Relaxed structures: SrAuP

Films of SrAuP with (11-20) faces were cut to different thicknesses. Each has the bulk's composition, and bare surfaces. Indices refer to the conventional cell of the ordered crystal (P-6m2). The in-plane lattice was held at the bulk's, and all atoms relaxed.

The (11-20) surface of SrAuP (P-6m2), 4.3 Å film, relaxed in r2SCAN:
18
Lattice="12.7984 0 0 0 7.5079 0 0 0 15.1429" pbc="T T F"
P 2.217 1.311 6.501
P 10.582 1.311 6.501
Sr 0 3.691 6.473
P 6.399 6.125 6.48
Sr 4.278 3.72 6.575
Sr 8.52 3.72 6.575
Au 6.399 1.003 6.686
Au 2.046 6.452 6.702
Au 10.753 6.452 6.702
Au 2.046 2.698 8.441
Au 10.753 2.698 8.441
Au 6.399 4.757 8.457
P 2.217 5.065 8.642
P 10.582 5.065 8.642
Sr 4.278 7.474 8.568
Sr 8.52 7.474 8.568
P 6.399 2.371 8.663
Sr 0 7.445 8.67

The (11-20) surface of SrAuP (P-6m2), 4.3 Å film, relaxed in PBEsol:
18
Lattice="12.7256 0 0 0 7.4185 0 0 0 15.1429" pbc="T T F"
P 2.207 1.288 6.498
P 10.518 1.288 6.498
Sr 0 3.648 6.49
P 6.363 6.066 6.483
Sr 4.255 3.683 6.584
Sr 8.471 3.683 6.584
Au 6.363 1.014 6.683
Au 2.037 6.358 6.702
Au 10.688 6.358 6.702
Au 2.037 2.648 8.441
Au 10.688 2.648 8.441
Au 6.363 4.723 8.46
P 2.207 4.997 8.645
P 10.518 4.997 8.645
Sr 4.255 7.392 8.559
Sr 8.471 7.392 8.559
P 6.363 2.356 8.66
Sr 0 7.357 8.653

The (11-20) surface of SrAuP (P-6m2), 6.4 Å film, relaxed in r2SCAN:
27
Lattice="12.7984 0 0 0 7.5079 0 0 0 17.2859" pbc="T T F"
P 6.399 6.035 6.348
P 2.242 1.407 6.369
P 10.556 1.407 6.369
Sr 0 3.536 6.49
Sr 4.281 3.751 6.538
Sr 8.517 3.751 6.538
Au 6.399 0.902 6.786
Au 2.094 6.546 6.811
Au 10.704 6.546 6.811
Sr 0 0.151 8.643
Au 2.158 2.39 8.643
Au 10.64 2.39 8.643
P 6.399 2.607 8.643
P 2.144 4.861 8.643
P 10.654 4.861 8.643
Au 6.399 5.115 8.643
Sr 4.273 7.487 8.643
Sr 8.526 7.487 8.643
Au 6.399 0.902 10.5
Au 2.094 6.546 10.474
Au 10.704 6.546 10.474
Sr 4.281 3.751 10.748
Sr 8.517 3.751 10.748
Sr 0 3.536 10.796
P 2.242 1.407 10.917
P 10.556 1.407 10.917
P 6.399 6.035 10.938

The (11-20) surface of SrAuP (P-6m2), 6.4 Å film, relaxed in PBEsol:
27
Lattice="12.7256 0 0 0 7.4185 0 0 0 17.2859" pbc="T T F"
P 2.223 1.388 6.38
P 10.502 1.388 6.38
P 6.363 5.976 6.369
Sr 0 3.516 6.524
Sr 4.255 3.709 6.55
Sr 8.47 3.709 6.55
Au 6.363 0.921 6.792
Au 2.091 6.452 6.818
Au 10.635 6.452 6.818
Sr 0 0.125 8.643
Au 2.152 2.345 8.643
Au 10.574 2.345 8.643
P 6.363 2.59 8.643
P 2.13 4.793 8.643
P 10.596 4.793 8.643
Au 6.363 5.053 8.643
Sr 4.255 7.397 8.643
Sr 8.47 7.397 8.643
Au 6.363 0.921 10.494
Au 2.091 6.452 10.468
Au 10.635 6.452 10.468
Sr 4.255 3.709 10.736
Sr 8.47 3.709 10.736
Sr 0 3.516 10.762
P 2.223 1.388 10.906
P 10.502 1.388 10.906
P 6.363 5.976 10.917

The (11-20) surface of SrAuP (P-6m2), 8.6 Å film, relaxed in r2SCAN:
36
Lattice="12.7984 0 0 0 7.5079 0 0 0 19.4288" pbc="T T F"
P 2.24 1.434 6.423
P 10.559 1.434 6.423
P 6.399 6.021 6.392
Sr 0 3.568 6.501
Sr 4.282 3.747 6.534
Sr 8.516 3.747 6.534
Au 6.399 0.869 6.758
Au 2.109 6.593 6.775
Au 10.69 6.593 6.775
P 6.399 2.544 8.545
P 2.16 4.925 8.543
P 10.639 4.925 8.543
Sr 0 0.031 8.735
Au 2.127 2.394 8.695
Au 10.672 2.394 8.695
Au 6.399 5.105 8.679
Sr 4.276 7.5 8.711
Sr 8.522 7.5 8.711
Au 6.399 1.351 10.75
Sr 4.276 3.746 10.718
Sr 8.522 3.746 10.718
Sr 0 3.785 10.694
Au 2.127 6.148 10.734
Au 10.672 6.148 10.734
P 2.16 1.171 10.886
P 10.639 1.171 10.886
P 6.399 6.298 10.883
Au 2.109 2.839 12.654
Au 10.69 2.839 12.654
Au 6.399 4.623 12.671
Sr 0 7.322 12.928
Sr 4.282 7.501 12.895
Sr 8.516 7.501 12.895
P 6.399 2.267 13.037
P 2.24 5.188 13.006
P 10.559 5.188 13.006

The (11-20) surface of SrAuP (P-6m2), 8.6 Å film, relaxed in PBEsol:
36
Lattice="12.7256 0 0 0 7.4185 0 0 0 19.4288" pbc="T T F"
P 6.363 5.965 6.428
P 2.223 1.412 6.452
P 10.503 1.412 6.452
Sr 0 3.538 6.537
Sr 4.257 3.705 6.558
Sr 8.469 3.705 6.558
Au 6.363 0.889 6.776
Au 2.1 6.495 6.793
Au 10.625 6.495 6.793
P 6.363 2.526 8.569
P 2.148 4.858 8.565
P 10.578 4.858 8.565
Sr 0 0.025 8.736
Au 2.119 2.374 8.704
Au 10.606 2.374 8.704
Au 6.363 5.025 8.689
Sr 4.254 7.409 8.714
Sr 8.471 7.409 8.714
Au 6.363 1.316 10.74
Sr 0 3.735 10.692
Sr 4.254 3.7 10.715
Sr 8.471 3.7 10.715
Au 2.119 6.083 10.724
Au 10.606 6.083 10.724
P 2.148 1.149 10.864
P 10.578 1.149 10.864
P 6.363 6.236 10.86
Au 2.1 2.786 12.636
Au 10.625 2.786 12.636
Au 6.363 4.599 12.653
Sr 0 7.247 12.892
Sr 4.257 7.414 12.87
Sr 8.469 7.414 12.87
P 6.363 2.256 13.001
P 2.223 5.121 12.977
P 10.503 5.121 12.977
